Relaxed structures: GeSi2N4

In GeSi2N4, a fraction x of the Ge atoms was replaced by Zr. Every composition used one cell of 14 atoms with 2 of these sites, and the atoms and the lattice relaxed.

ZrSi2N4 (Cc), relaxed in PBE (VASP):
{"group": "Cc", "cell": {"a": 6.266, "b": 9.735, "c": 5.745, "beta": 118.63}, "sites": [["N", "4a", 0.0073, 0.0155, 0.3618], ["N", "4a", 0.0108, 0.4902, 0.099], ["N", "4a", 0.231, 0.2747, 0.473], ["N", "4a", 0.2732, 0.2779, 0.0181], ["Si", "4a", 0.265, 0.3948, 0.2435], ["Si", "4a", 0.4149, 0.3108, 0.8328], ["Zr", "4a", 0.2978, 0.0835, 0.2217]]}
